Relaxed structures: In6Al3GaP10

Biaxial strain was applied to In6Al3GaP10 in the (100) plane. Positive strain is tensile. Indices refer to the conventional cell of the ordered crystal (Pm). The atoms and the rest of the lattice relaxed, so that the only stress is the imposed one.

In6Al3GaP10 (Pm), relaxed in HSE06 (VASP):
{"group": "Pm", "cell": {"a": 7.009, "b": 4.048, "c": 16.724, "beta": 98.03}, "sites": [["Al", "1a", 0.3993, 0, 0.1977], ["Al", "1a", 0.6005, 0, 0.8023], ["Al", "1b", 0.8993, 0.5, 0.1977], ["Ga", "1b", 0.1008, 0.5, 0.802], ["In", "1a", 0.2016, 0, 0.6041], ["In", "1a", 0.7982, 0, 0.3949], ["In", "1a", 0, 0, 0.9996], ["In", "1b", 0.2983, 0.5, 0.3947], ["In", "1b", 0.4999, 0.5, 0.9996], ["In", "1b", 0.701, 0.5, 0.6042], ["P", "1a", 0.1503, 0, 0.4507], ["P", "1a", 0.3519, 0, 0.0554], ["P", "1a", 0.5533, 0, 0.66], ["P", "1a", 0.7468, 0, 0.2404], ["P", "1a", 0.9479, 0, 0.8455], ["P", "1b", 0.0531, 0.5, 0.6594], ["P", "1b", 0.2468, 0.5, 0.2403], ["P", "1b", 0.4491, 0.5, 0.8453], ["P", "1b", 0.6502, 0.5, 0.4509], ["P", "1b", 0.8519, 0.5, 0.0555]]}

In6Al3GaP10 (Pm), -1.5% biaxial strain in the (100) plane, relaxed in HSE06 (VASP):
{"group": "Pm", "cell": {"a": 7.077, "b": 3.987, "c": 16.488, "beta": 98.16}, "sites": [["Al", "1a", 0.3992, 0, 0.1982], ["Al", "1a", 0.6009, 0, 0.8028], ["Al", "1b", 0.8991, 0.5, 0.1982], ["Ga", "1b", 0.101, 0.5, 0.8025], ["In", "1a", 0.0024, 0, 0], ["In", "1a", 0.2043, 0, 0.6045], ["In", "1a", 0.8001, 0, 0.3951], ["In", "1b", 0.3001, 0.5, 0.395], ["In", "1b", 0.5022, 0.5, 0.9998], ["In", "1b", 0.7038, 0.5, 0.6046], ["P", "1a", 0.1487, 0, 0.4504], ["P", "1a", 0.3509, 0, 0.0551], ["P", "1a", 0.5526, 0, 0.6598], ["P", "1a", 0.7445, 0, 0.2398], ["P", "1a", 0.9465, 0, 0.845], ["P", "1b", 0.0524, 0.5, 0.6592], ["P", "1b", 0.2445, 0.5, 0.2397], ["P", "1b", 0.4472, 0.5, 0.8447], ["P", "1b", 0.6487, 0.5, 0.4505], ["P", "1b", 0.8508, 0.5, 0.0552]]}

In6Al3GaP10 (Pm), -1.5% biaxial strain in the (100) plane, relaxed in PBEsol (VASP):
{"group": "Pm", "cell": {"a": 7.058, "b": 3.984, "c": 16.399, "beta": 98.1}, "sites": [["Al", "1a", 0.3994, 0, 0.1987], ["Al", "1a", 0.6012, 0, 0.8033], ["Al", "1b", 0.8994, 0.5, 0.1986], ["Ga", "1b", 0.1012, 0.5, 0.8029], ["In", "1a", 0.0023, 0, 0.9997], ["In", "1a", 0.2041, 0, 0.6047], ["In", "1a", 0.8003, 0, 0.395], ["In", "1b", 0.3004, 0.5, 0.3951], ["In", "1b", 0.5019, 0.5, 0.9997], ["In", "1b", 0.7038, 0.5, 0.6046], ["P", "1a", 0.1489, 0, 0.4504], ["P", "1a", 0.3507, 0, 0.055], ["P", "1a", 0.5523, 0, 0.6597], ["P", "1a", 0.7444, 0, 0.2394], ["P", "1a", 0.947, 0, 0.8445], ["P", "1b", 0.0523, 0.5, 0.6594], ["P", "1b", 0.2444, 0.5, 0.2395], ["P", "1b", 0.4462, 0.5, 0.8443], ["P", "1b", 0.6491, 0.5, 0.4504], ["P", "1b", 0.8506, 0.5, 0.0549]]}

In6Al3GaP10 (Pm), -1.5% biaxial strain in the (100) plane, relaxed in r2SCAN (VASP):
{"group": "Pm", "cell": {"a": 7.075, "b": 3.993, "c": 16.467, "beta": 98.1}, "sites": [["Al", "1a", 0.3991, 0, 0.1982], ["Al", "1a", 0.6006, 0, 0.803], ["Al", "1b", 0.8991, 0.5, 0.1982], ["Ga", "1b", 0.1008, 0.5, 0.8027], ["In", "1a", 0.0023, 0, 0.9999], ["In", "1a", 0.2043, 0, 0.6047], ["In", "1a", 0.8004, 0, 0.395], ["In", "1b", 0.3005, 0.5, 0.395], ["In", "1b", 0.502, 0.5, 0.9998], ["In", "1b", 0.7038, 0.5, 0.6047], ["P", "1a", 0.1491, 0, 0.4505], ["P", "1a", 0.3509, 0, 0.0552], ["P", "1a", 0.5526, 0, 0.66], ["P", "1a", 0.7444, 0, 0.2394], ["P", "1a", 0.9462, 0, 0.8447], ["P", "1b", 0.0524, 0.5, 0.6595], ["P", "1b", 0.2445, 0.5, 0.2394], ["P", "1b", 0.4469, 0.5, 0.8444], ["P", "1b", 0.6492, 0.5, 0.4505], ["P", "1b", 0.8507, 0.5, 0.0552]]}

In6Al3GaP10 (Pm), -3% biaxial strain in the (100) plane, relaxed in HSE06 (VASP):
{"group": "Pm", "cell": {"a": 7.146, "b": 3.926, "c": 16.237, "beta": 98.32}, "sites": [["Al", "1a", 0.3988, 0, 0.1988], ["Al", "1a", 0.6011, 0, 0.8035], ["Al", "1b", 0.8988, 0.5, 0.1988], ["Ga", "1b", 0.101, 0.5, 0.8031], ["In", "1a", 0.0051, 0, 0.0004], ["In", "1a", 0.2082, 0, 0.605], ["In", "1a", 0.8015, 0, 0.3954], ["In", "1b", 0.3015, 0.5, 0.3953], ["In", "1b", 0.5049, 0.5, 0.0002], ["In", "1b", 0.7076, 0.5, 0.6051], ["P", "1a", 0.1467, 0, 0.4499], ["P", "1a", 0.35, 0, 0.0547], ["P", "1a", 0.5527, 0, 0.6595], ["P", "1a", 0.7418, 0, 0.2391], ["P", "1a", 0.9445, 0, 0.8445], ["P", "1b", 0.0525, 0.5, 0.6588], ["P", "1b", 0.2418, 0.5, 0.239], ["P", "1b", 0.4449, 0.5, 0.8441], ["P", "1b", 0.6466, 0.5, 0.45], ["P", "1b", 0.8498, 0.5, 0.0548]]}

In6Al3GaP10 (Pm), -3% biaxial strain in the (100) plane, relaxed in PBEsol (VASP):
{"group": "Pm", "cell": {"a": 7.137, "b": 3.924, "c": 16.15, "beta": 98.31}, "sites": [["Al", "1a", 0.3988, 0, 0.1993], ["Al", "1a", 0.6011, 0, 0.8042], ["Al", "1b", 0.8987, 0.5, 0.1992], ["Ga", "1b", 0.1008, 0.5, 0.8035], ["In", "1a", 0.0056, 0, 0.0003], ["In", "1a", 0.2087, 0, 0.6053], ["In", "1a", 0.8019, 0, 0.3953], ["In", "1b", 0.302, 0.5, 0.3954], ["In", "1b", 0.5051, 0.5, 0.0001], ["In", "1b", 0.7082, 0.5, 0.6053], ["P", "1a", 0.1468, 0, 0.4499], ["P", "1a", 0.3501, 0, 0.0546], ["P", "1a", 0.5529, 0, 0.6594], ["P", "1a", 0.741, 0, 0.2386], ["P", "1a", 0.9445, 0, 0.8439], ["P", "1b", 0.0528, 0.5, 0.659], ["P", "1b", 0.241, 0.5, 0.2387], ["P", "1b", 0.4432, 0.5, 0.8436], ["P", "1b", 0.647, 0.5, 0.4499], ["P", "1b", 0.8499, 0.5, 0.0545]]}

In6Al3GaP10 (Pm), -3% biaxial strain in the (100) plane, relaxed in r2SCAN (VASP):
{"group": "Pm", "cell": {"a": 7.149, "b": 3.932, "c": 16.216, "beta": 98.28}, "sites": [["Al", "1a", 0.3988, 0, 0.1989], ["Al", "1a", 0.6002, 0, 0.8036], ["Al", "1b", 0.8988, 0.5, 0.1988], ["Ga", "1b", 0.1, 0.5, 0.8032], ["In", "1a", 0.0057, 0, 0.0004], ["In", "1a", 0.2083, 0, 0.6053], ["In", "1a", 0.802, 0, 0.3953], ["In", "1b", 0.3021, 0.5, 0.3954], ["In", "1b", 0.5053, 0.5, 0.0001], ["In", "1b", 0.7077, 0.5, 0.6052], ["P", "1a", 0.1471, 0, 0.45], ["P", "1a", 0.3505, 0, 0.0548], ["P", "1a", 0.5527, 0, 0.6596], ["P", "1a", 0.7417, 0, 0.2387], ["P", "1a", 0.9436, 0, 0.8442], ["P", "1b", 0.0525, 0.5, 0.6591], ["P", "1b", 0.2417, 0.5, 0.2387], ["P", "1b", 0.4439, 0.5, 0.8438], ["P", "1b", 0.6472, 0.5, 0.45], ["P", "1b", 0.8503, 0.5, 0.0548]]}

In6Al3GaP10 (Pm), -4.5% biaxial strain in the (100) plane, relaxed in HSE06 (VASP):
{"group": "Pm", "cell": {"a": 7.225, "b": 3.865, "c": 15.986, "beta": 98.55}, "sites": [["Al", "1a", 0.3983, 0, 0.1994], ["Al", "1a", 0.6007, 0, 0.8043], ["Al", "1b", 0.8982, 0.5, 0.1995], ["Ga", "1b", 0.1004, 0.5, 0.8038], ["In", "1a", 0.0088, 0, 0.0011], ["In", "1a", 0.212, 0, 0.6056], ["In", "1a", 0.8035, 0, 0.3957], ["In", "1b", 0.3035, 0.5, 0.3956], ["In", "1b", 0.5084, 0.5, 0.0007], ["In", "1b", 0.7113, 0.5, 0.6057], ["P", "1a", 0.1449, 0, 0.4494], ["P", "1a", 0.3498, 0, 0.0543], ["P", "1a", 0.5526, 0, 0.6591], ["P", "1a", 0.7386, 0, 0.2383], ["P", "1a", 0.9418, 0, 0.8439], ["P", "1b", 0.0524, 0.5, 0.6583], ["P", "1b", 0.2386, 0.5, 0.2381], ["P", "1b", 0.4418, 0.5, 0.8434], ["P", "1b", 0.6449, 0.5, 0.4495], ["P", "1b", 0.8495, 0.5, 0.0543]]}

In6Al3GaP10 (Pm), -4.5% biaxial strain in the (100) plane, relaxed in PBEsol (VASP):
{"group": "Pm", "cell": {"a": 7.223, "b": 3.863, "c": 15.9, "beta": 98.58}, "sites": [["Al", "1a", 0.3979, 0, 0.2001], ["Al", "1a", 0.6003, 0, 0.8052], ["Al", "1b", 0.8977, 0.5, 0.2], ["Ga", "1b", 0.0996, 0.5, 0.8043], ["In", "1a", 0.0098, 0, 0.0009], ["In", "1a", 0.2129, 0, 0.606], ["In", "1a", 0.8044, 0, 0.3957], ["In", "1b", 0.3044, 0.5, 0.3958], ["In", "1b", 0.5091, 0.5, 0.0005], ["In", "1b", 0.7122, 0.5, 0.6059], ["P", "1a", 0.1454, 0, 0.4494], ["P", "1a", 0.3503, 0, 0.0541], ["P", "1a", 0.5531, 0, 0.6591], ["P", "1a", 0.7371, 0, 0.2376], ["P", "1a", 0.9411, 0, 0.8432], ["P", "1b", 0.0528, 0.5, 0.6585], ["P", "1b", 0.2371, 0.5, 0.2377], ["P", "1b", 0.4393, 0.5, 0.8427], ["P", "1b", 0.6455, 0.5, 0.4493], ["P", "1b", 0.8499, 0.5, 0.054]]}

In6Al3GaP10 (Pm), -4.5% biaxial strain in the (100) plane, relaxed in r2SCAN (VASP):
{"group": "Pm", "cell": {"a": 7.229, "b": 3.872, "c": 15.965, "beta": 98.52}, "sites": [["Al", "1a", 0.398, 0, 0.1995], ["Al", "1a", 0.5999, 0, 0.8044], ["Al", "1b", 0.8979, 0.5, 0.1995], ["Ga", "1b", 0.0998, 0.5, 0.8041], ["In", "1a", 0.0092, 0, 0.001], ["In", "1a", 0.2122, 0, 0.6059], ["In", "1a", 0.8039, 0, 0.3957], ["In", "1b", 0.3039, 0.5, 0.3957], ["In", "1b", 0.5088, 0.5, 0.0006], ["In", "1b", 0.7117, 0.5, 0.6058], ["P", "1a", 0.1452, 0, 0.4495], ["P", "1a", 0.3501, 0, 0.0543], ["P", "1a", 0.5528, 0, 0.6591], ["P", "1a", 0.7382, 0, 0.2379], ["P", "1a", 0.9411, 0, 0.8436], ["P", "1b", 0.0526, 0.5, 0.6587], ["P", "1b", 0.2383, 0.5, 0.2379], ["P", "1b", 0.441, 0.5, 0.8431], ["P", "1b", 0.6453, 0.5, 0.4494], ["P", "1b", 0.8499, 0.5, 0.0543]]}

In6Al3GaP10 (Pm), -4.5% biaxial strain in the (100) plane, other dimensions held, relaxed in HSE06 (VASP):
{"group": "Pm", "cell": {"a": 7.009, "b": 3.865, "c": 15.986, "beta": 97.7}, "sites": [["Al", "1a", 0.3978, 0, 0.1992], ["Al", "1a", 0.6009, 0, 0.8042], ["Al", "1b", 0.8977, 0.5, 0.1992], ["Ga", "1b", 0.1007, 0.5, 0.8037], ["In", "1a", 0.0068, 0, 0.0001], ["In", "1a", 0.2109, 0, 0.6048], ["In", "1a", 0.8016, 0, 0.3947], ["In", "1b", 0.3016, 0.5, 0.3946], ["In", "1b", 0.5065, 0.5, 0.9997], ["In", "1b", 0.7102, 0.5, 0.6049], ["P", "1a", 0.1458, 0, 0.45], ["P", "1a", 0.3508, 0, 0.0551], ["P", "1a", 0.5544, 0, 0.66], ["P", "1a", 0.7392, 0, 0.2386], ["P", "1a", 0.9429, 0, 0.8443], ["P", "1b", 0.0542, 0.5, 0.6593], ["P", "1b", 0.2392, 0.5, 0.2385], ["P", "1b", 0.4428, 0.5, 0.8438], ["P", "1b", 0.6457, 0.5, 0.4501], ["P", "1b", 0.8505, 0.5, 0.0551]]}

In6Al3GaP10 (Pm), -4.5% biaxial strain in the (100) plane, other dimensions held, relaxed in PBEsol (VASP):
{"group": "Pm", "cell": {"a": 6.98, "b": 3.863, "c": 15.9, "beta": 97.61}, "sites": [["Al", "1a", 0.3971, 0, 0.1998], ["Al", "1a", 0.6005, 0, 0.8049], ["Al", "1b", 0.8969, 0.5, 0.1996], ["Ga", "1b", 0.0999, 0.5, 0.8041], ["In", "1a", 0.0074, 0, 0.9999], ["In", "1a", 0.2113, 0, 0.6051], ["In", "1a", 0.8026, 0, 0.3946], ["In", "1b", 0.3025, 0.5, 0.3946], ["In", "1b", 0.5067, 0.5, 0.9995], ["In", "1b", 0.7106, 0.5, 0.605], ["P", "1a", 0.1467, 0, 0.4501], ["P", "1a", 0.3513, 0, 0.055], ["P", "1a", 0.5549, 0, 0.6601], ["P", "1a", 0.738, 0, 0.2382], ["P", "1a", 0.9427, 0, 0.8438], ["P", "1b", 0.0546, 0.5, 0.6596], ["P", "1b", 0.2379, 0.5, 0.2381], ["P", "1b", 0.4407, 0.5, 0.8433], ["P", "1b", 0.6469, 0.5, 0.45], ["P", "1b", 0.8508, 0.5, 0.0548]]}

In6Al3GaP10 (Pm), -4.5% biaxial strain in the (100) plane, other dimensions held, relaxed in r2SCAN (VASP):
{"group": "Pm", "cell": {"a": 7.0, "b": 3.872, "c": 15.965, "beta": 97.62}, "sites": [["Al", "1a", 0.3973, 0, 0.1992], ["Al", "1a", 0.6004, 0, 0.8043], ["Al", "1b", 0.8972, 0.5, 0.1992], ["Ga", "1b", 0.1003, 0.5, 0.8039], ["In", "1a", 0.0073, 0, 0.9999], ["In", "1a", 0.2108, 0, 0.605], ["In", "1a", 0.8018, 0, 0.3946], ["In", "1b", 0.3018, 0.5, 0.3946], ["In", "1b", 0.5068, 0.5, 0.9996], ["In", "1b", 0.7102, 0.5, 0.605], ["P", "1a", 0.1462, 0, 0.4502], ["P", "1a", 0.3513, 0, 0.0551], ["P", "1a", 0.5545, 0, 0.6602], ["P", "1a", 0.7387, 0, 0.2383], ["P", "1a", 0.9426, 0, 0.844], ["P", "1b", 0.0543, 0.5, 0.6597], ["P", "1b", 0.2387, 0.5, 0.2383], ["P", "1b", 0.4424, 0.5, 0.8435], ["P", "1b", 0.6462, 0.5, 0.4501], ["P", "1b", 0.851, 0.5, 0.0551]]}
